Monoclinic SnH3BCl5NSi from first principles

This crystal was modelled from CH3BCl5NSi (P21/m) by replacing C by Sn.

Method
r2SCAN+D3(BJ): meta-GGA DFT (our DFT code), gave the structure
HSE06+D3(BJ): hybrid DFT (our DFT code), at the r2SCAN+D3(BJ) geometry

Computing times, on virtual CPUs of a shared AMD EPYC server
Method | k-points | One run
r2SCAN+D3(BJ) (our DFT code) | 3×3×2 | 92 s on 1 CPU
r2SCAN+D3(BJ) (VASP) | 3×3×2 | not given
r2SCAN+rVV10 (our DFT code) | 3×3×2 | 98 s on 8 CPUs
B3LYP (our DFT code) | 2×2×1 | 72 s on 1 CPU
HSE06+D3(BJ) (our DFT code) | 3×3×2 | 2 min on 2 CPUs
One run is the wall time to compute the 24-atom cell from scratch, at fixed geometry with those k-points, plus any analysis of its bands, orbitals and charges, which differs between methods. Semilocal runs correct the energies, forces and stresses of HSE06+D3(BJ) (our DFT code) for a coarse k-mesh, and a single run's time leaves them out.

An atom moved by 0.9 Å as the cell relaxed, so its bonds may not be those that it was built with. The HSE06+D3(BJ) k-mesh is coarse, which can put its gap about 0.05 eV off.

Properties
Band gap (eV): r2SCAN+D3(BJ) gives 5.37, HSE06+D3(BJ) gives 6.20
Formation energy (eV/atom): r2SCAN+D3(BJ) gives −0.792
Volume per atom (Å³): r2SCAN+D3(BJ) gives 21.23
Harmonic-mean electron mass (m_e): r2SCAN+D3(BJ) gives 2.243, HSE06+D3(BJ) gives 2.205

In r2SCAN+D3(BJ) the gap is indirect; the valence edge is mainly Cl p and N p; the conduction edge is mainly B p. rVV10 in our DFT code disagrees on the harmonic-mean electron mass, giving 0.661 m_e. Local-orbital LDA in the program CP2K disagrees on the volume per atom, giving 19.19 Å³.

Stability
At 0 K, rVV10 in our DFT code finds a vibration that is very soft or unstable.

Structure
{"space_group": "P21/m (No. 11)", "abc_angstrom": [7.72, 7, 9.434], "angles": [90, 91.66, 90], "sites": [["H", "2e", 0.2661, 0.75, 0.0693], ["H", "4f", 0.2325, 0.5449, 0.3267], ["B", "2e", 0.376, 0.25, 0.5742], ["Sn", "2e", 0.2932, 0.75, 0.2477], ["N", "2e", 0.4311, 0.25, 0.717], ["Si", "2e", 0.2837, 0.25, 0.8479], ["Cl", "2e", 0.3983, 0.25, 0.0458], ["Cl", "4f", 0.1302, 0.013, 0.8389], ["Cl", "2e", 0.1551, 0.25, 0.517], ["Cl", "2e", 0.5275, 0.25, 0.4348]]}